Crystal record: Pt4CoAl3 (P3m1)

Pt4CoAl3 was modelled from Rh4CoAl3 (P3m1; itself made from Rh by substitution) by replacing Rh by Pt.

Method
Structure relaxed by PBEsol in the program VASP. Also run on that structure: r2SCAN (VASP). Relaxed separately: the machine-learned potential PET-OMat-S.

Computing times, on virtual CPUs of a shared server
Method | k-points | One run
PBEsol (VASP) | 17×17×3 | 3.3 min on 8 CPUs
r2SCAN (VASP) | 17×17×3 | 15 min on 12 CPUs
PET-OMat-S | n/a | under 1 s on 1 CPU
One run is the wall time to compute the 8-atom cell from scratch, at fixed geometry with those k-points, plus any analysis of its bands, orbitals and charges, which differs between methods.

The density of states is a broadened average over interpolated bands, and can be 20% or more from the value at the Fermi level itself. The spins were started parallel, and another order may lie lower.

Properties
Property | PBEsol | PET-OMat-S | r2SCAN
Formation energy (eV/atom) | −0.537 | −0.555 | n/a
Spin moment per atom (μB) | 0.14 | n/a | 0.21
Volume per atom (Å³) | 14.20 | 14.66 | n/a
Bulk modulus (GPa) | n/a | 170 | n/a
Density of states at E_F (states/eV per atom) | 0.65 | n/a | 0.40

It has no band gap in PBEsol, and the states at the Fermi level are mainly Pt d and Co d.

Stability
At 0 K, PET-OMat-S finds no imaginary vibration in a supercell of 32 atoms.

Structure
data_Pt4CoAl3
_symmetry_space_group_name_H-M 'P3m1'
_symmetry_Int_Tables_number 156
_cell_length_a 2.845
_cell_length_b 2.845
_cell_length_c 16.207
_cell_angle_alpha 90
_cell_angle_beta 90
_cell_angle_gamma 120
loop_
_atom_site_label
_atom_site_fract_x
_atom_site_fract_y
_atom_site_fract_z
Al1 0.6667 0.3333 0.1215
Al2 0 0 0.3714
Al3 0.3333 0.6667 0.7601
Co1 0 0 0.872
Pt1 0.3333 0.6667 0
Pt2 0.3333 0.6667 0.2465
Pt3 0.3333 0.6667 0.4904
Pt4 0.6667 0.3333 0.6382